Triclinic Hg6SeS5 from first principles

This crystal was modelled from HgSe (P3221) by replacing 83.3% of the Se by S in an ordered pattern.

How was it computed?
Our DFT code relaxed the cell in r2SCAN+D3(BJ), with our DFT code's soft PAW datasets, plane waves to 500 eV, Gaussian smearing of 0.02 eV. That geometry also served for G0W0@r2SCAN (VASP).

Computing times, on virtual CPUs of a shared AMD EPYC server
Method | k-points | One run
r2SCAN+D3(BJ) (our DFT code) | 5×5×5 | 3.5 min on 2 CPUs
r2SCAN (VASP) | 5×5×5 | not given
HSE06+D3(BJ) (VASP) | 3×3×3 | not given
G0W0@r2SCAN (VASP) | 3×3×3 | not given
evGW0@PBEsol (VASP) | 2×2×2 | not given
One run is the wall time to compute the 12-atom cell from scratch, at fixed geometry with those k-points, plus any analysis of its bands, orbitals and charges, which differs between methods.

The G0W0@r2SCAN gap is rough, as its basis and k-mesh aren't fully converged. Spin-orbit coupling is left out of the properties listed below, though the crystal holds Hg. The formation energy's elemental references include the S8 molecule.

Where are the atoms?
data_Hg6SeS5
_symmetry_space_group_name_H-M 'P1'
_symmetry_Int_Tables_number 1
_cell_length_a 4.212
_cell_length_b 7.282
_cell_length_c 10.464
_cell_angle_alpha 69.74
_cell_angle_beta 78.48
_cell_angle_gamma 89.99
loop_
_atom_site_label
_atom_site_fract_x
_atom_site_fract_y
_atom_site_fract_z
S1 0.5879 0.0878 0.8373
S2 0.101 0.5811 0.8323
S3 0.1587 0.159 0.168
S4 0.6584 0.6663 0.1624
Se1 0.5015 0.0001 0.5016
S5 0.9922 0.5046 0.4981
Hg1 0.6135 0.3412 0.3293
Hg2 0.1081 0.831 0.3317
Hg3 0.0172 0.0307 0.6718
Hg4 0.5342 0.5254 0.6673
Hg5 0.367 0.6362 0.9973
Hg6 0.8602 0.1367 0.0028

What does the calculation predict?
Method | Band gap (eV) | Formation energy (eV/atom) | Volume per atom (Å³) | Harmonic-mean electron mass (m_e)
r2SCAN+D3(BJ) | 1.58 | −0.293 | 24.52 | 0.594
G0W0@r2SCAN | 2.27 | n/a | n/a | n/a

In r2SCAN+D3(BJ) the gap is direct in this ordered cell; the valence edge is mainly Se p and S p; the conduction edge is mainly S p and Hg s. The self-consistent evGW0@PBEsol in the program VASP gives a band gap of 2.12 eV. Local-orbital LDA in the program CP2K disagrees on the harmonic-mean electron mass, giving 0.835 m_e. rVV10 in our DFT code disagrees on the band gap, giving 0.99 eV.

What is known of its stability?
At 0 K, r2SCAN+D3(BJ) finds no imaginary vibration at the zone centre.